Relaxed structures: Pb6SeTe5

Films of Pb6SeTe5 with (10-10) faces were cut to different thicknesses. Each has the bulk's composition, and bare surfaces. Indices refer to the conventional cell of the ordered crystal (P-3m1). On the cubic axes of the simpler crystal in which Se and Te aren't told apart, (10-10) is of the type {211}. The in-plane lattice was held at the bulk's, and all atoms relaxed.

The (10-10) surface of Pb6SeTe5 (P-3m1), 3.9 Å film, relaxed in r2SCAN (VASP):
12
Lattice="4.5794 0 0 0 22.4496 0 0 0 15.6097" pbc="T T F"
Pb 2.29 5.668 5.805
Te 0 7.843 6.075
Pb 0 1.429 6.292
Pb 0 12.994 7.161
Te 0 4.097 7.389
Te 2.29 0 7.805
Se 2.29 11.225 7.805
Te 0 18.353 8.221
Pb 0 9.456 8.448
Pb 0 21.02 9.318
Te 0 14.607 9.535
Pb 2.29 16.781 9.805

The (10-10) surface of Pb6SeTe5 (P-3m1), 3.9 Å film, relaxed in PBEsol (Quantum ESPRESSO):
12
Lattice="4.51 0 0 0 22.1211 0 0 0 15.6097" pbc="T T F"
Pb 2.255 5.598 5.716
Te 0 7.755 5.961
Pb 0 1.425 6.311
Pb 0 12.838 7.234
Te 0 4.109 7.338
Te 2.255 0 7.805
Se 2.255 11.061 7.805
Te 0 18.012 8.272
Pb 0 9.283 8.376
Pb 0 20.697 9.298
Te 0 14.366 9.648
Pb 2.255 16.523 9.893

The (10-10) surface of Pb6SeTe5 (P-3m1), 7.8 Å film, relaxed in r2SCAN (VASP):
24
Lattice="4.5794 0 0 0 22.4496 0 0 0 19.5243" pbc="T T F"
Te 0 18.841 6.201
Te 0 7.662 6.284
Pb 0 2.037 6.919
Pb 0 12.861 7.013
Pb 2.29 17.212 7.305
Pb 2.29 6.089 7.453
Te 2.29 0.276 7.719
Se 2.29 11.426 7.912
Pb 0 20.369 8.899
Pb 0 9.259 8.964
Te 0 14.948 9.251
Te 0 3.86 9.401
Te 2.29 18.59 10.123
Te 2.29 7.502 10.273
Pb 2.29 2.081 10.625
Pb 2.29 13.19 10.56
Se 0 11.023 11.613
Te 0 22.173 11.805
Pb 0 16.36 12.071
Pb 0 5.237 12.22
Pb 2.29 9.588 12.511
Pb 2.29 20.413 12.605
Te 2.29 14.788 13.24
Te 2.29 3.609 13.323

The (10-10) surface of Pb6SeTe5 (P-3m1), 7.8 Å film, relaxed in PBEsol (Quantum ESPRESSO):
24
Lattice="4.51 0 0 0 22.1211 0 0 0 19.5243" pbc="T T F"
Te 0 18.659 6.335
Te 0 7.603 6.365
Pb 0 1.872 6.897
Pb 0 12.57 7.03
Pb 2.255 17.018 7.434
Pb 2.255 6.028 7.546
Te 2.255 0.115 7.729
Se 2.255 11.142 7.954
Pb 0 9.106 9.046
Pb 0 20.084 9.048
Te 0 14.768 9.146
Te 0 3.825 9.251
Te 2.255 18.296 10.273
Te 2.255 7.353 10.378
Pb 2.255 2.037 10.476
Pb 2.255 13.015 10.478
Se 0 10.979 11.57
Te 0 22.006 11.795
Pb 0 16.093 11.978
Pb 0 5.104 12.09
Pb 2.255 9.551 12.495
Pb 2.255 20.25 12.627
Te 2.255 3.462 13.189
Te 2.255 14.518 13.159

The (10-10) surface of Pb6SeTe5 (P-3m1), 11.7 Å film, relaxed in r2SCAN (VASP):
36
Lattice="4.5794 0 0 0 22.4496 0 0 0 23.4388" pbc="T T F"
Te 0 7.851 6.403
Te 0 18.836 6.354
Pb 0 1.989 6.78
Pb 0 12.782 6.961
Pb 2.29 6.146 7.469
Pb 2.29 17.192 7.512
Te 2.29 0.161 7.611
Se 2.29 11.308 7.928
Pb 0 20.466 8.942
Te 0 3.8 9.144
Pb 0 9.349 9.077
Te 0 14.817 9.127
Te 2.29 7.457 10.307
Te 2.29 18.662 10.282
Pb 2.29 1.84 10.372
Pb 2.29 12.907 10.487
Te 0 0 11.719
Se 0 11.225 11.719
Pb 0 16.794 11.684
Pb 0 5.656 11.755
Pb 2.29 9.542 12.952
Te 2.29 14.992 13.132
Pb 2.29 20.61 13.067
Te 2.29 3.788 13.157
Te 0 7.632 14.312
Te 0 18.649 14.295
Pb 0 13.101 14.362
Pb 0 1.984 14.496
Se 2.29 11.141 15.511
Te 2.29 22.289 15.828
Pb 2.29 5.258 15.927
Pb 2.29 16.304 15.97
Pb 0 9.668 16.478
Pb 0 20.461 16.659
Te 0 14.599 17.036
Te 0 3.614 17.085

The (10-10) surface of Pb6SeTe5 (P-3m1), 11.7 Å film, relaxed in PBEsol (Quantum ESPRESSO):
36
Lattice="4.51 0 0 0 22.1211 0 0 0 23.4388" pbc="T T F"
Te 0 7.713 6.5
Te 0 18.559 6.458
Pb 0 1.937 6.829
Pb 0 12.56 7.001
Te 2.255 0.094 7.629
Pb 2.255 6.018 7.582
Pb 2.255 16.929 7.64
Se 2.255 11.077 7.949
Pb 0 20.2 9.015
Pb 0 9.218 9.142
Te 0 14.62 9.141
Te 0 3.765 9.169
Pb 2.255 1.808 10.351
Te 2.255 7.359 10.378
Te 2.255 18.432 10.362
Pb 2.255 12.72 10.477
Te 0 0 11.719
Se 0 11.061 11.719
Pb 0 16.555 11.667
Pb 0 5.567 11.771
Pb 2.255 9.402 12.962
Te 2.255 3.689 13.077
Te 2.255 14.762 13.061
Pb 2.255 20.313 13.088
Te 0 7.501 14.298
Pb 0 12.903 14.297
Te 0 18.357 14.27
Pb 0 1.921 14.424
Se 2.255 11.044 15.49
Pb 2.255 5.193 15.799
Te 2.255 22.027 15.81
Pb 2.255 16.103 15.857
Pb 0 9.561 16.438
Pb 0 20.184 16.61
Te 0 14.408 16.939
Te 0 3.562 16.981
